Relaxed structures: LaRh3B2

In LaRh3B2, every Rh atom was replaced by Ag or Ir. Each began in the structure of LaRh3B2, and the atoms and the lattice relaxed within its symmetry.

LaAg3B2 (P6/mmm), unstable to distortion according to a learned potential, relaxed in PBE (Quantum ESPRESSO):
{"group": "P6/mmm", "cell": {"a": 5.922, "c": 3.21}, "sites": [["Ag", "3g", 0, 0.5, 0.5], ["B", "2c", "1/3", "2/3", 0], ["La", "1a", 0, 0, 0]]}

LaAg3B2 (P6/mmm), unstable to distortion according to a learned potential, relaxed in r2SCAN (our DFT code):
{"group": "P6/mmm", "cell": {"a": 5.896, "c": 3.199}, "sites": [["Ag", "3g", 0, 0.5, 0.5], ["B", "2c", "1/3", "2/3", 0], ["La", "1a", 0, 0, 0]]}

LaIr3B2 (P6/mmm), relaxed in PBEsol (our DFT code):
{"group": "P6/mmm", "cell": {"a": 5.541, "c": 3.075}, "sites": [["B", "2c", "1/3", "2/3", 0], ["Ir", "3g", 0, 0.5, 0.5], ["La", "1a", 0, 0, 0]]}

LaIr3B2 (P6/mmm), relaxed in PBE (Quantum ESPRESSO):
{"group": "P6/mmm", "cell": {"a": 5.576, "c": 3.127}, "sites": [["B", "2c", "1/3", "2/3", 0], ["Ir", "3g", 0, 0.5, 0.5], ["La", "1a", 0, 0, 0]]}

LaAg3B2 (P6/mmm), held on the lattice of LaRh3B2, relaxed in PBEsol (our DFT code):
{"group": "P6/mmm", "cell": {"a": 5.443, "c": 3.124}, "sites": [["Ag", "3g", 0, 0.5, 0.5], ["B", "2c", "1/3", "2/3", 0], ["La", "1a", 0, 0, 0]]}

LaAg3B2 (P6/mmm), held on the lattice of LaRh3B2, relaxed in PBE (Quantum ESPRESSO):
{"group": "P6/mmm", "cell": {"a": 5.505, "c": 3.162}, "sites": [["Ag", "3g", 0, 0.5, 0.5], ["B", "2c", "1/3", "2/3", 0], ["La", "1a", 0, 0, 0]]}

LaAg3B2 (P6/mmm), held on the lattice of LaRh3B2, relaxed in r2SCAN (our DFT code):
{"group": "P6/mmm", "cell": {"a": 5.487, "c": 3.142}, "sites": [["Ag", "3g", 0, 0.5, 0.5], ["B", "2c", "1/3", "2/3", 0], ["La", "1a", 0, 0, 0]]}
